Relaxed structures: Zr3N4

In Zr3N4, one Zr atom in 12 was replaced by Fe or Pt. All runs used one cell of 28 atoms, in which the atoms and the lattice relaxed.

Zr3N4 (I-43d), relaxed in PBEsol+U (VASP):
{"group": "I-43d", "cell": {"a": 6.706}, "sites": [["N", "16c", 0.0709, 0.4291, 0.5709], ["Zr", "12b", 0, 0.25, 0.875]]}

Zr3N4 (I-43d), relaxed in AM05 (SIESTA):
{"group": "I-43d", "cell": {"a": 6.717}, "sites": [["N", "16c", 0.0707, 0.4293, 0.5707], ["Zr", "12b", 0, 0.25, 0.875]]}

Fe substituting for Zr in Zr3N4 (I-43d), 1 in 12, spin-polarized, relaxed in r2SCAN (our DFT code):
{"group": "P-4", "cell": {"a": 6.763, "c": 6.804}, "sites": [["Fe", "1b", 0, 0, 0.5], ["N", "4h", 0.0521, 0.294, 0.5487], ["N", "4h", 0.0669, 0.1915, 0.175], ["N", "4h", 0.1879, 0.559, 0.9286], ["N", "4h", 0.308, 0.5679, 0.3126], ["Zr", "1c", 0.5, 0.5, 0], ["Zr", "2g", 0, 0.5, 0.2368], ["Zr", "4h", 0.1214, 0.2463, 0.8653], ["Zr", "4h", 0.2527, 0.6454, 0.6211]]}

Fe substituting for Zr in Zr3N4 (I-43d), 1 in 12, spin-polarized, relaxed in PBEsol (our DFT code):
{"group": "P-4", "cell": {"a": 6.67, "c": 6.741}, "sites": [["Fe", "1b", 0, 0, 0.5], ["N", "4h", 0.0565, 0.3024, 0.5438], ["N", "4h", 0.0727, 0.1853, 0.1818], ["N", "4h", 0.1819, 0.5653, 0.9368], ["N", "4h", 0.3157, 0.5737, 0.3076], ["Zr", "1c", 0.5, 0.5, 0], ["Zr", "2g", 0, 0.5, 0.2389], ["Zr", "4h", 0.1207, 0.2464, 0.8657], ["Zr", "4h", 0.2515, 0.6403, 0.6219]]}

Fe substituting for Zr in Zr3N4 (I-43d), 1 in 12, spin-polarized, relaxed in PBEsol+U (VASP):
{"group": "P-4", "cell": {"a": 6.682, "c": 6.711}, "sites": [["Fe", "1b", 0, 0, 0.5], ["N", "4h", 0.0649, 0.314, 0.547], ["N", "4h", 0.0728, 0.1839, 0.1858], ["N", "4h", 0.1803, 0.5679, 0.9403], ["N", "4h", 0.3189, 0.5721, 0.3047], ["Zr", "1c", 0.5, 0.5, 0], ["Zr", "2g", 0, 0.5, 0.2433], ["Zr", "4h", 0.1225, 0.2467, 0.8663], ["Zr", "4h", 0.2485, 0.6345, 0.6213]]}

Fe substituting for Zr in Zr3N4 (I-43d), 1 in 12, spin-polarized, relaxed in HSE06 (our DFT code):
{"group": "P-4", "cell": {"a": 6.723, "c": 6.761}, "sites": [["Fe", "1b", 0, 0, 0.5], ["N", "4h", 0.0534, 0.298, 0.5479], ["N", "4h", 0.0677, 0.1897, 0.1777], ["N", "4h", 0.1864, 0.5611, 0.9312], ["N", "4h", 0.3101, 0.5689, 0.3111], ["Zr", "1c", 0.5, 0.5, 0], ["Zr", "2g", 0, 0.5, 0.2386], ["Zr", "4h", 0.1218, 0.2468, 0.8669], ["Zr", "4h", 0.2526, 0.6436, 0.6216]]}

Fe substituting for Zr in Zr3N4 (I-43d), 1 in 12, spin-polarized, relaxed in AM05 (SIESTA):
{"group": "P-4", "cell": {"a": 6.681, "c": 6.745}, "sites": [["Fe", "1b", 0, 0, 0.5], ["N", "4h", 0.057, 0.3041, 0.5437], ["N", "4h", 0.0729, 0.1847, 0.1827], ["N", "4h", 0.1815, 0.5656, 0.9374], ["N", "4h", 0.3162, 0.574, 0.3072], ["Zr", "1c", 0.5, 0.5, 0], ["Zr", "2g", 0, 0.5, 0.2393], ["Zr", "4h", 0.1207, 0.2464, 0.8656], ["Zr", "4h", 0.2514, 0.6401, 0.6218]]}

Pt substituting for Zr in Zr3N4 (I-43d), 1 in 12, relaxed in r2SCAN (our DFT code) (doubtful: the result may have an error that comes from the set-up or the analysis):
28
Lattice="-0.1413 -6.8432 0 0 0 6.736 -6.897 -0.1424 0" pbc="T T T"
Zr -1.843 -2.796 0.004
Zr -5.156 -0.758 0.004
N -3.925 -3.149 0.484
N -3.075 -0.404 0.484
N -5.7 -5.58 1.221
N -1.44 -4.817 1.221
Pt -3.57 -5.198 1.425
Zr -5.98 -3.458 1.628
Zr -1.019 -0.096 1.628
N -1.376 -2.211 2.08
N -5.623 -1.343 2.08
Zr -3.5 -1.777 2.589
N -3.219 -6.542 2.982
N -3.922 -3.855 2.982
Zr -5.448 -6.205 3.307
Zr -1.692 -4.192 3.307
N -0.602 -6.441 3.731
N -6.539 -3.955 3.731
Zr -0.051 -1.706 4.295
N -2.177 -2.086 4.689
N -4.822 -1.467 4.689
Zr -2.745 -6.755 5.143
Zr -4.395 -3.642 5.143
N -4.941 -5.718 5.328
N -2.2 -4.679 5.328
Zr -0.122 -5.127 5.844
N -6.574 -3.191 6.315
N -0.425 -0.363 6.315

Pt substituting for Zr in Zr3N4 (I-43d), 1 in 12, relaxed in PBEsol (our DFT code) (doubtful: the result may have an error that comes from the set-up or the analysis):
28
Lattice="-0.0401 -6.6878 0 0 0 6.7408 -6.7531 -0.0401 0" pbc="T T T"
Zr -1.713 -2.617 0.007
Zr -5.091 -0.756 0.007
N -3.8 -2.956 0.514
N -3.004 -0.417 0.514
N -5.562 -5.423 1.168
N -1.282 -4.638 1.168
Pt -3.422 -5.031 1.343
Zr -5.881 -3.338 1.662
Zr -0.923 -0.036 1.662
N -1.277 -2.161 2.139
N -5.527 -1.212 2.139
Zr -3.402 -1.687 2.587
N -2.924 -6.266 2.936
N -3.92 -3.795 2.936
Zr -5.179 -5.92 3.336
Zr -1.665 -4.141 3.336
N -0.492 -6.248 3.786
N -6.352 -3.813 3.786
Zr -0.025 -1.667 4.254
N -2.18 -2.088 4.628
N -4.624 -1.285 4.628
Zr -2.647 -6.612 5.171
Zr -4.197 -3.449 5.171
N -4.725 -5.54 5.381
N -2.12 -4.521 5.381
Zr -0.046 -5.011 5.832
N -6.307 -2.938 6.282
N -0.497 -0.435 6.282

Pt substituting for Zr in Zr3N4 (I-43d), 1 in 12, relaxed in PBEsol+U (VASP) (doubtful: the result may have an error that comes from the set-up or the analysis):
28
Lattice="-0.0406 -6.6895 0 0 0 6.7433 -6.7538 -0.0406 0" pbc="T T T"
Zr -1.713 -2.617 0.007
Zr -5.092 -0.758 0.007
N -3.802 -2.954 0.516
N -3.003 -0.42 0.516
N -5.565 -5.425 1.167
N -1.281 -4.639 1.167
Pt -3.423 -5.032 1.341
Zr -5.882 -3.339 1.663
Zr -0.923 -0.036 1.663
N -1.275 -2.164 2.141
N -5.53 -1.211 2.141
Zr -3.402 -1.687 2.589
N -2.923 -6.267 2.937
N -3.923 -3.797 2.937
Zr -5.18 -5.921 3.337
Zr -1.666 -4.143 3.337
N -0.494 -6.248 3.79
N -6.352 -3.816 3.79
Zr -0.026 -1.667 4.255
N -2.182 -2.091 4.628
N -4.623 -1.284 4.628
Zr -2.647 -6.614 5.173
Zr -4.198 -3.451 5.173
N -4.724 -5.543 5.384
N -2.122 -4.521 5.384
Zr -0.046 -5.012 5.835
N -6.306 -2.938 6.283
N -0.499 -0.437 6.283

Pt substituting for Zr in Zr3N4 (I-43d), 1 in 12, relaxed in HSE06 (our DFT code) (doubtful: the result may have an error that comes from the set-up or the analysis):
28
Lattice="-0.1335 -6.801 0 0 0 6.7058 -6.8574 -0.1344 0" pbc="T T T"
Zr -1.831 -2.779 0.005
Zr -5.124 -0.746 0.005
N -3.9 -3.129 0.485
N -3.056 -0.396 0.485
N -5.66 -5.54 1.217
N -1.429 -4.786 1.217
Pt -3.544 -5.163 1.414
Zr -5.946 -3.433 1.621
Zr -1.01 -0.091 1.621
N -1.363 -2.199 2.074
N -5.593 -1.325 2.074
Zr -3.478 -1.762 2.578
N -3.188 -6.487 2.957
N -3.901 -3.839 2.957
Zr -5.408 -6.158 3.298
Zr -1.681 -4.167 3.298
N -0.597 -6.398 3.723
N -6.492 -3.928 3.723
Zr -0.049 -1.695 4.278
N -2.17 -2.082 4.659
N -4.785 -1.442 4.659
Zr -2.721 -6.716 5.118
Zr -4.368 -3.61 5.118
N -4.906 -5.68 5.31
N -2.183 -4.645 5.31
Zr -0.116 -5.096 5.812
N -6.527 -3.158 6.283
N -0.429 -0.366 6.283

Pt substituting for Zr in Zr3N4 (I-43d), 1 in 12, relaxed in AM05 (SIESTA) (doubtful: the result may have an error that comes from the set-up or the analysis):
28
Lattice="-0.0378 -6.6996 0 0 0 6.7501 -6.7636 -0.0378 0" pbc="T T T"
Zr -1.713 -2.623 0.009
Zr -5.1 -0.754 0.009
N -3.805 -2.955 0.515
N -3.008 -0.422 0.515
N -5.571 -5.43 1.166
N -1.28 -4.647 1.166
Pt -3.426 -5.038 1.334
Zr -5.888 -3.342 1.666
Zr -0.926 -0.035 1.666
N -1.278 -2.166 2.144
N -5.536 -1.211 2.144
Zr -3.407 -1.688 2.593
N -2.923 -6.274 2.938
N -3.928 -3.803 2.938
Zr -5.182 -5.926 3.339
Zr -1.669 -4.15 3.339
N -0.49 -6.258 3.792
N -6.361 -3.818 3.792
Zr -0.025 -1.67 4.259
N -2.185 -2.092 4.635
N -4.629 -1.285 4.635
Zr -2.65 -6.623 5.182
Zr -4.202 -3.454 5.182
N -4.728 -5.548 5.391
N -2.124 -4.528 5.391
Zr -0.044 -5.019 5.84
N -6.314 -2.94 6.289
N -0.499 -0.437 6.289
